Relaxed structures: Mo2Se3Te

One point defect at a time was put into a sheet of Mo2Se3Te: Te vacancy; Se-on-Te antisite. The perfect cell has 36 atoms. Its lattice was held, and the atoms relaxed.

A sheet of Mo2Se3Te, relaxed in HSE06:
36
Lattice="11.5428 0 0 -5.7714 10.0155 0 0 0 16.5858" pbc="T T F"
Te 4.688 1.669 6.542
Te 10.46 1.669 6.542
Te -1.083 5.008 6.542
Te 4.688 5.008 6.542
Te -1.083 8.346 6.542
Te 4.688 8.346 6.542
Se 1.799 0 6.77
Se 7.571 0 6.77
Se 1.799 3.338 6.77
Se 7.571 3.338 6.77
Se 1.799 6.677 6.77
Se 7.571 6.677 6.77
Mo 3.7 0 8.405
Mo 9.472 0 8.405
Mo 0.862 1.669 8.403
Mo 6.633 1.669 8.403
Mo 3.7 3.338 8.405
Mo 9.472 3.338 8.405
Mo 0.862 5.008 8.403
Mo 6.633 5.008 8.403
Mo -2.071 6.677 8.405
Mo 3.7 6.677 8.405
Mo 0.862 8.346 8.403
Mo 6.633 8.346 8.403
Se 4.69 1.669 10.009
Se 10.462 1.669 10.009
Se -1.081 5.008 10.009
Se 4.69 5.008 10.009
Se -1.081 8.346 10.009
Se 4.69 8.346 10.009
Se 1.794 0 10.05
Se 7.566 0 10.05
Se 1.794 3.338 10.05
Se 7.566 3.338 10.05
Se 1.794 6.677 10.05
Se 7.566 6.677 10.05

A sheet of Mo2Se3Te, relaxed in r2SCAN+D3(BJ)-ATM:
36
Lattice="11.6296 0 0 -5.8148 10.0889 0 0 0 16.5858" pbc="T T F"
Te 4.724 1.681 6.533
Te 10.539 1.681 6.533
Te -1.091 5.044 6.533
Te 4.724 5.044 6.533
Te -1.091 8.407 6.533
Te 4.724 8.407 6.533
Se 1.813 0 6.766
Se 7.628 0 6.766
Se 1.813 3.363 6.766
Se 7.628 3.363 6.766
Se 1.813 6.726 6.766
Se 7.628 6.726 6.766
Mo 3.728 0 8.405
Mo 9.542 0 8.405
Mo 0.869 1.681 8.403
Mo 6.684 1.681 8.403
Mo 3.728 3.363 8.405
Mo 9.542 3.363 8.405
Mo 0.869 5.044 8.403
Mo 6.684 5.044 8.403
Mo -2.087 6.726 8.405
Mo 3.728 6.726 8.405
Mo 0.869 8.407 8.403
Mo 6.684 8.407 8.403
Se 4.726 1.681 10.013
Se 10.541 1.681 10.013
Se -1.089 5.044 10.013
Se 4.726 5.044 10.013
Se -1.089 8.407 10.013
Se 4.726 8.407 10.013
Se 1.808 0 10.058
Se 7.622 0 10.058
Se 1.808 3.363 10.058
Se 7.622 3.363 10.058
Se 1.808 6.726 10.058
Se 7.622 6.726 10.058

A neutral Te vacancy in a sheet of Mo2Se3Te, 36-atom cell, relaxed in HSE06:
35
Lattice="11.5428 0 0 -5.7714 10.0155 0 0 0 16.5858" pbc="T T F"
Te 10.49 1.669 6.535
Te -1.084 5.021 6.513
Te 4.687 8.333 6.513
Te 4.683 4.854 6.553
Te -1.088 8.5 6.553
Se 1.891 0.063 6.787
Se 7.482 0.071 6.784
Se 1.891 3.276 6.787
Se 7.482 3.267 6.784
Se 1.784 6.703 6.756
Se 7.555 6.651 6.756
Mo 9.458 0.005 8.375
Mo 0.898 1.669 8.418
Mo 9.458 3.334 8.375
Mo 0.875 5 8.371
Mo 6.612 4.964 8.407
Mo 3.702 6.649 8.369
Mo -2.069 6.705 8.369
Mo 0.841 8.39 8.407
Mo 6.647 8.354 8.371
Mo 3.759 0.123 8.474
Mo 6.516 1.669 8.478
Mo 3.759 3.216 8.474
Se 10.455 1.669 9.98
Se -1.082 5.018 9.963
Se 4.666 4.979 10.012
Se 1.796 6.679 10.012
Se 7.567 6.675 10.012
Se 4.69 8.336 9.963
Se -1.105 8.375 10.012
Se 7.568 0.03 10.058
Se 7.568 3.308 10.058
Se 1.822 3.356 10.059
Se -3.949 9.998 10.059
Se 4.696 1.669 10.172

A neutral Te vacancy in a sheet of Mo2Se3Te, 36-atom cell, relaxed in PBEsol:
35
Lattice="11.4862 0 0 -5.7431 9.9698 0 0 0 16.5858" pbc="T T F"
Te 10.438 1.662 6.521
Te 4.658 4.836 6.538
Te -1.079 4.998 6.495
Te 4.664 8.295 6.495
Te -1.085 8.457 6.538
Se 7.518 6.619 6.745
Se 1.775 6.674 6.745
Se 1.878 0.058 6.773
Se 7.45 0.071 6.771
Se 1.878 3.265 6.773
Se 7.45 3.252 6.771
Mo 9.413 -0.001 8.378
Mo 0.892 1.662 8.417
Mo 9.413 3.324 8.378
Mo 6.579 4.94 8.408
Mo 0.866 4.975 8.37
Mo 3.689 6.621 8.371
Mo -2.054 6.672 8.371
Mo 6.609 8.318 8.37
Mo 0.836 8.353 8.408
Mo 3.737 0.117 8.473
Mo 6.492 1.662 8.477
Mo 3.737 3.206 8.473
Se 10.404 1.662 9.992
Se -1.076 4.996 9.98
Se 4.644 4.959 10.025
Se 1.787 6.647 10.022
Se 7.531 6.646 10.022
Se -1.099 8.334 10.025
Se 4.668 8.297 9.98
Se 7.534 0.027 10.07
Se 1.809 3.342 10.07
Se 7.534 3.296 10.07
Se -3.934 9.951 10.07
Se 4.673 1.662 10.183

A neutral Te vacancy in a sheet of Mo2Se3Te, 36-atom cell, relaxed in r2SCAN:
35
Lattice="11.6819 0 0 -5.841 10.1335 0 0 0 16.5858" pbc="T T F"
Te 10.617 1.689 6.528
Te 4.739 4.909 6.547
Te -1.097 5.079 6.505
Te 4.744 8.432 6.505
Te -1.102 8.603 6.547
Se 1.916 0.062 6.786
Se 7.571 0.072 6.783
Se 1.916 3.316 6.786
Se 7.571 3.305 6.783
Se 7.646 6.73 6.754
Se 1.805 6.782 6.754
Mo 9.571 0.004 8.374
Mo 0.911 1.689 8.419
Mo 9.571 3.374 8.374
Mo 6.692 5.022 8.408
Mo 0.887 5.059 8.371
Mo 3.746 6.727 8.367
Mo -2.095 6.784 8.367
Mo 0.851 8.49 8.408
Mo 6.728 8.453 8.371
Mo 3.802 0.123 8.476
Mo 6.596 1.689 8.479
Mo 3.802 3.255 8.476
Se 10.583 1.689 9.979
Se 4.724 5.04 10.014
Se -1.095 5.077 9.962
Se 1.817 6.758 10.016
Se 7.658 6.753 10.016
Se 4.746 8.434 9.962
Se -1.117 8.471 10.014
Se 7.659 0.029 10.063
Se 7.659 3.349 10.063
Se 1.842 3.395 10.065
Se -3.999 10.116 10.065
Se 4.753 1.689 10.177

A neutral Te vacancy in a sheet of Mo2Se3Te, 36-atom cell, relaxed in r2SCAN+D3(BJ)-ATM:
35
Lattice="11.6296 0 0 -5.8148 10.0889 0 0 0 16.5858" pbc="T T F"
Te 10.568 1.681 6.525
Te 4.717 4.884 6.544
Te -1.092 5.057 6.502
Te 4.723 8.395 6.502
Te -1.097 8.568 6.544
Se 1.907 0.063 6.783
Se 7.537 0.074 6.781
Se 1.907 3.3 6.783
Se 7.537 3.289 6.781
Se 7.612 6.7 6.751
Se 1.797 6.752 6.751
Mo 9.529 0.003 8.375
Mo 0.905 1.681 8.418
Mo 9.529 3.36 8.375
Mo 0.882 5.037 8.371
Mo 6.663 5 8.407
Mo 3.73 6.697 8.367
Mo -2.085 6.755 8.367
Mo 6.696 8.415 8.371
Mo 0.848 8.452 8.407
Mo 3.786 0.127 8.476
Mo 6.566 1.681 8.482
Mo 3.786 3.236 8.476
Se 10.535 1.681 9.983
Se 4.703 5.017 10.016
Se -1.089 5.056 9.966
Se 1.809 6.728 10.018
Se 7.624 6.724 10.018
Se -1.112 8.435 10.016
Se 4.725 8.396 9.966
Se 7.627 0.027 10.066
Se 7.627 3.336 10.066
Se 1.832 3.38 10.066
Se -3.982 10.071 10.066
Se 4.732 1.681 10.184

A neutral Se-on-Te antisite in a sheet of Mo2Se3Te, 36-atom cell, relaxed in HSE06:
36
Lattice="11.5428 0 0 -5.7714 10.0155 0 0 0 16.5858" pbc="T T F"
Te 10.464 1.669 6.528
Te -1.083 5.01 6.526
Te 4.685 4.971 6.54
Te 4.688 8.344 6.526
Te -1.086 8.383 6.54
Se 1.824 0.015 6.768
Se 7.547 0.019 6.767
Se 4.688 1.669 6.782
Se 1.824 3.324 6.768
Se 7.547 3.32 6.767
Se 1.797 6.68 6.755
Se 7.569 6.674 6.755
Mo 3.717 0.029 8.418
Mo 9.466 0.003 8.388
Mo 0.863 1.669 8.398
Mo 6.6 1.669 8.417
Mo 3.717 3.309 8.418
Mo 9.466 3.336 8.388
Mo 0.868 5.004 8.385
Mo 6.633 5.004 8.395
Mo -2.07 6.685 8.386
Mo 3.701 6.669 8.386
Mo 0.861 8.35 8.395
Mo 6.639 8.35 8.385
Se 10.455 1.669 9.995
Se 1.792 3.34 10.044
Se 7.568 3.34 10.044
Se -1.081 5.009 9.986
Se 4.691 5.009 10.002
Se 1.797 6.673 10.035
Se 7.569 6.681 10.035
Se -1.08 8.345 10.002
Se 4.69 8.345 9.986
Se -3.979 10.014 10.044
Se 1.797 10.014 10.044
Se 4.691 1.669 10.067

A neutral Se-on-Te antisite in a sheet of Mo2Se3Te, 36-atom cell, relaxed in PBEsol:
36
Lattice="11.4862 0 0 -5.7431 9.9698 0 0 0 16.5858" pbc="T T F"
Te 10.413 1.662 6.513
Te 4.662 4.949 6.524
Te -1.078 4.988 6.51
Te -1.081 8.344 6.524
Te 4.665 8.306 6.51
Se 7.531 6.643 6.742
Se 1.788 6.65 6.742
Se 1.815 0.014 6.754
Se 7.512 0.019 6.753
Se 4.665 1.662 6.77
Se 1.815 3.31 6.754
Se 7.512 3.305 6.753
Mo 3.699 0.027 8.42
Mo 9.421 0.002 8.391
Mo 0.859 1.662 8.398
Mo 6.57 1.662 8.416
Mo 3.699 3.296 8.42
Mo 9.421 3.321 8.391
Mo 0.862 4.981 8.384
Mo 6.6 4.981 8.396
Mo 3.684 6.639 8.389
Mo -2.059 6.654 8.389
Mo 0.856 8.312 8.396
Mo 6.605 8.312 8.384
Se 10.405 1.662 10.009
Se -1.075 4.986 10.001
Se 4.668 4.987 10.017
Se 1.788 6.642 10.046
Se 7.531 6.651 10.046
Se -1.075 8.306 10.017
Se 4.668 8.307 10.001
Se 4.668 1.662 10.078
Se 1.782 3.325 10.057
Se 7.531 3.325 10.057
Se -3.961 9.968 10.057
Se 1.788 9.969 10.057

A neutral Se-on-Te antisite in a sheet of Mo2Se3Te, 36-atom cell, relaxed in r2SCAN:
36
Lattice="11.6819 0 0 -5.841 10.1335 0 0 0 16.5858" pbc="T T F"
Te 10.591 1.689 6.521
Te 4.742 5.03 6.533
Te -1.096 5.069 6.519
Te 4.745 8.442 6.519
Te -1.099 8.481 6.533
Se 1.847 0.015 6.766
Se 7.638 0.02 6.766
Se 4.745 1.689 6.782
Se 1.847 3.363 6.766
Se 7.638 3.358 6.766
Se 1.819 6.759 6.754
Se 7.659 6.752 6.754
Mo 3.761 0.03 8.42
Mo 9.579 0.003 8.387
Mo 0.876 1.689 8.398
Mo 6.68 1.689 8.419
Mo 3.761 3.348 8.42
Mo 9.579 3.375 8.387
Mo 0.879 5.063 8.385
Mo 6.713 5.063 8.396
Mo 3.744 6.748 8.386
Mo -2.097 6.763 8.386
Mo 0.872 8.449 8.396
Mo 6.72 8.449 8.385
Se 7.659 -0.001 10.049
Se 10.582 1.689 9.995
Se 1.814 3.379 10.049
Se 7.659 3.379 10.049
Se -1.094 5.068 9.986
Se 4.747 5.068 10.003
Se 1.818 6.752 10.039
Se 7.659 6.76 10.039
Se -1.094 8.443 10.003
Se 4.747 8.444 9.986
Se -4.027 10.132 10.049
Se 4.747 1.689 10.072

A neutral Se-on-Te antisite in a sheet of Mo2Se3Te, 36-atom cell, relaxed in r2SCAN+D3(BJ)-ATM:
36
Lattice="11.6296 0 0 -5.8148 10.0889 0 0 0 16.5858" pbc="T T F"
Te 10.543 1.681 6.519
Te -1.091 5.047 6.516
Te 4.721 5.008 6.53
Te -1.094 8.444 6.53
Te 4.724 8.405 6.516
Se 1.839 0.014 6.763
Se 7.604 0.02 6.763
Se 4.724 1.681 6.78
Se 1.839 3.349 6.763
Se 7.604 3.343 6.763
Se 1.81 6.729 6.751
Se 7.625 6.722 6.751
Mo 3.745 0.029 8.42
Mo 9.537 0.002 8.388
Mo 0.871 1.681 8.398
Mo 6.651 1.681 8.419
Mo 3.745 3.334 8.42
Mo 9.537 3.361 8.388
Mo 0.874 5.04 8.385
Mo 6.682 5.04 8.396
Mo -2.086 6.733 8.386
Mo 3.728 6.719 8.386
Mo 0.868 8.412 8.396
Mo 6.689 8.411 8.385
Se 10.535 1.681 9.998
Se -1.089 5.046 9.99
Se 4.726 5.046 10.007
Se 1.81 6.722 10.041
Se 7.625 6.73 10.041
Se -1.089 8.406 10.007
Se 4.726 8.406 9.99
Se 7.625 -0.001 10.052
Se 4.726 1.681 10.074
Se 1.805 3.365 10.052
Se 7.625 3.364 10.052
Se -4.009 10.087 10.052
